Relaxed structures: W5Ir4Ni

Films of W5Ir4Ni were cut with (110) or (101) faces. Each has the bulk's composition, and bare surfaces. Indices refer to the conventional cell of the ordered crystal (P4/mmm). On the tetragonal axes of the simpler crystal in which Ni and Ir aren't told apart, (110) is of the type {110} and (101) is of the type {501}. The in-plane lattice was held at the bulk's, and all atoms relaxed.

W5Ir4Ni (P4/mmm), relaxed in PBEsol:
{"group": "P4/mmm", "cell": {"a": 2.734, "c": 19.243}, "sites": [["Ir", "2h", 0.5, 0.5, 0.1018], ["Ir", "2h", 0.5, 0.5, 0.305], ["Ni", "1d", 0.5, 0.5, 0.5], ["W", "1a", 0, 0, 0], ["W", "2g", 0, 0, 0.2033], ["W", "2g", 0, 0, 0.4065]]}

W5Ir4Ni (P4/mmm), relaxed in r2SCAN+rVV10:
{"group": "P4/mmm", "cell": {"a": 2.738, "c": 19.249}, "sites": [["Ir", "2h", 0.5, 0.5, 0.1018], ["Ir", "2h", 0.5, 0.5, 0.305], ["Ni", "1d", 0.5, 0.5, 0.5], ["W", "1a", 0, 0, 0], ["W", "2g", 0, 0, 0.2034], ["W", "2g", 0, 0, 0.4066]]}

The (110) surface of W5Ir4Ni (P4/mmm), 7.7 Å film, relaxed in r2SCAN:
40
Lattice="19.3002 0 0 0 3.8819 0 0 0 18.7991" pbc="T T F"
Ir 1.948 0 6.547
Ir 17.352 0 6.547
W 3.895 1.941 6.55
W 15.406 1.941 6.55
Ir 5.878 0 6.568
Ir 13.422 0 6.568
W 0 1.941 6.559
W 7.796 1.941 6.633
W 11.504 1.941 6.633
Ni 9.65 0 6.75
W 0 0 8.347
W 3.897 0 8.339
W 15.404 0 8.339
W 7.812 0 8.387
W 11.488 0 8.387
Ir 1.955 1.941 8.425
Ir 5.845 1.941 8.422
Ir 13.456 1.941 8.422
Ir 17.345 1.941 8.425
Ni 9.65 1.941 8.489
Ni 9.65 0 10.31
Ir 1.955 0 10.374
Ir 5.845 0 10.377
Ir 13.456 0 10.377
Ir 17.345 0 10.374
W 7.812 1.941 10.412
W 11.488 1.941 10.412
W 0 1.941 10.452
W 3.897 1.941 10.461
W 15.404 1.941 10.461
Ni 9.65 1.941 12.049
W 0 0 12.24
W 3.895 0 12.25
W 7.796 0 12.166
W 11.504 0 12.166
W 15.406 0 12.25
Ir 5.878 1.941 12.231
Ir 13.422 1.941 12.231
Ir 1.948 1.941 12.252
Ir 17.352 1.941 12.252

The (110) surface of W5Ir4Ni (P4/mmm), 7.7 Å film, relaxed in PBEsol:
40
Lattice="19.2431 0 0 0 3.866 0 0 0 18.7991" pbc="T T F"
Ir 1.943 0 6.56
Ir 5.859 0 6.581
Ir 13.384 0 6.581
Ir 17.3 0 6.56
W 0 1.933 6.567
W 3.886 1.933 6.558
W 7.774 1.933 6.636
W 11.469 1.933 6.636
W 15.357 1.933 6.558
Ni 9.622 0 6.749
W 0 0 8.357
W 3.886 0 8.351
W 7.793 0 8.393
W 11.45 0 8.393
W 15.357 0 8.351
Ir 1.95 1.933 8.428
Ir 5.828 1.933 8.427
Ir 13.415 1.933 8.427
Ir 17.293 1.933 8.428
Ni 9.622 1.933 8.483
Ni 9.622 0 10.316
Ir 1.95 0 10.371
Ir 5.828 0 10.372
Ir 13.415 0 10.372
Ir 17.293 0 10.371
W 0 1.933 10.442
W 3.886 1.933 10.448
W 7.793 1.933 10.406
W 11.45 1.933 10.406
W 15.357 1.933 10.448
Ni 9.622 1.933 12.05
W 0 0 12.233
W 3.886 0 12.241
W 7.774 0 12.163
W 11.469 0 12.163
W 15.357 0 12.241
Ir 1.943 1.933 12.239
Ir 5.859 1.933 12.218
Ir 13.384 1.933 12.218
Ir 17.3 1.933 12.239

The (110) surface of W5Ir4Ni (P4/mmm), 7.7 Å film, relaxed in r2SCAN+rVV10:
40
Lattice="19.2498 0 0 0 3.8717 0 0 0 18.7991" pbc="T T F"
W 3.885 1.936 6.55
W 15.364 1.936 6.55
Ir 1.944 0 6.552
Ir 5.863 0 6.571
Ir 13.386 0 6.571
Ir 17.306 0 6.552
W 0 1.936 6.557
W 7.779 1.936 6.632
W 11.471 1.936 6.632
Ni 9.625 0 6.751
W 3.887 0 8.345
W 15.363 0 8.345
W 0 0 8.352
W 7.794 0 8.391
W 11.456 0 8.391
Ir 1.949 1.936 8.428
Ir 5.83 1.936 8.425
Ir 13.42 1.936 8.425
Ir 17.301 1.936 8.428
Ni 9.625 1.936 8.492
Ni 9.625 0 10.307
Ir 1.949 0 10.371
Ir 5.83 0 10.374
Ir 13.42 0 10.374
Ir 17.301 0 10.371
W 0 1.936 10.447
W 7.794 1.936 10.408
W 11.456 1.936 10.408
W 3.887 1.936 10.454
W 15.363 1.936 10.454
Ni 9.625 1.936 12.048
W 0 0 12.242
W 3.885 0 12.249
W 7.779 0 12.167
W 11.471 0 12.167
W 15.364 0 12.249
Ir 1.944 1.936 12.248
Ir 5.863 1.936 12.228
Ir 13.386 1.936 12.228
Ir 17.306 1.936 12.248

The (101) surface of W5Ir4Ni (P4/mmm), 10.8 Å film, relaxed in r2SCAN:
40
Lattice="19.4944 0 0 0 2.7449 0 0 0 23.3202" pbc="T T F"
W 11.207 0 6.711
Ir 1.759 1.372 6.658
W 15.191 0 7.163
Ir 5.596 1.372 7.207
W 19.205 0 7.694
Ni 9.298 1.372 7.751
Ir 13.084 1.372 7.989
W 3.502 0 8.131
Ir 17.025 1.372 8.508
W 7.322 0 8.712
W 10.914 0 9.201
Ir 1.351 1.372 9.276
W 14.864 0 9.681
Ir 5.229 1.372 9.825
W 18.695 0 10.275
Ni 8.971 1.372 10.391
Ir 12.722 1.372 10.805
W 3.124 0 10.856
W 6.988 0 11.375
Ir 16.587 1.372 11.357
W 10.578 0 11.945
Ir 0.979 1.372 11.963
W 14.442 0 12.464
Ir 4.844 1.372 12.515
Ni 8.595 1.372 12.929
W 18.366 0 13.045
Ir 12.337 1.372 13.495
W 2.702 0 13.639
Ir 16.215 1.372 14.045
W 6.653 0 14.12
W 10.244 0 14.608
Ir 0.542 1.372 14.812
W 14.064 0 15.189
Ir 4.482 1.372 15.332
W 17.856 0 15.627
Ni 8.268 1.372 15.569
Ir 11.97 1.372 16.113
W 2.375 0 16.157
W 6.359 0 16.61
Ir 15.807 1.372 16.662

The (101) surface of W5Ir4Ni (P4/mmm), 10.8 Å film, relaxed in PBEsol:
40
Lattice="19.4364 0 0 0 2.7337 0 0 0 23.3202" pbc="T T F"
W 11.187 0 6.73
Ir 1.749 1.367 6.673
W 15.148 0 7.176
Ir 5.58 1.367 7.22
W 19.142 0 7.698
Ni 9.283 1.367 7.76
Ir 13.053 1.367 8.016
W 3.492 0 8.131
Ir 16.97 1.367 8.526
W 7.302 0 8.715
W 10.882 0 9.22
Ir 1.346 1.367 9.279
W 14.819 0 9.701
Ir 5.213 1.367 9.827
W 18.638 0 10.285
Ni 8.942 1.367 10.392
Ir 12.687 1.367 10.816
W 3.112 0 10.861
W 6.967 0 11.378
Ir 16.539 1.367 11.366
W 10.547 0 11.942
Ir 0.974 1.367 11.954
W 14.402 0 12.459
Ir 4.827 1.367 12.505
Ni 8.572 1.367 12.929
W 18.313 0 13.036
Ir 12.301 1.367 13.493
W 2.695 0 13.62
Ir 16.168 1.367 14.042
W 6.632 0 14.1
W 10.211 0 14.606
Ir 0.544 1.367 14.794
W 14.021 0 15.189
Ir 4.461 1.367 15.304
W 17.808 0 15.622
Ni 8.231 1.367 15.561
W 2.366 0 16.144
Ir 11.934 1.367 16.101
W 6.327 0 16.59
Ir 15.765 1.367 16.647

The (101) surface of W5Ir4Ni (P4/mmm), 10.8 Å film, relaxed in r2SCAN+rVV10:
40
Lattice="19.4435 0 0 0 2.7377 0 0 0 23.3202" pbc="T T F"
W 11.18 0 6.717
Ir 1.757 1.369 6.667
W 15.154 0 7.168
Ir 5.585 1.369 7.214
W 19.153 0 7.699
Ni 9.272 1.369 7.755
Ir 13.051 1.369 8.002
W 3.496 0 8.138
Ir 16.978 1.369 8.521
W 7.306 0 8.72
W 10.882 0 9.206
Ir 1.35 1.369 9.28
W 14.825 0 9.687
Ir 5.216 1.369 9.83
W 18.649 0 10.28
Ni 8.947 1.369 10.392
Ir 12.688 1.369 10.806
W 3.116 0 10.862
W 6.972 0 11.379
Ir 16.544 1.369 11.357
W 10.548 0 11.941
Ir 0.976 1.369 11.963
W 14.404 0 12.458
Ir 4.832 1.369 12.514
Ni 8.573 1.369 12.928
W 18.315 0 13.04
Ir 12.304 1.369 13.491
W 2.696 0 13.633
Ir 16.171 1.369 14.04
W 6.638 0 14.114
W 10.215 0 14.6
Ir 0.542 1.369 14.799
W 14.024 0 15.182
Ir 4.469 1.369 15.318
W 17.811 0 15.621
Ni 8.248 1.369 15.565
Ir 11.936 1.369 16.106
W 2.367 0 16.153
W 6.34 0 16.603
Ir 15.763 1.369 16.653
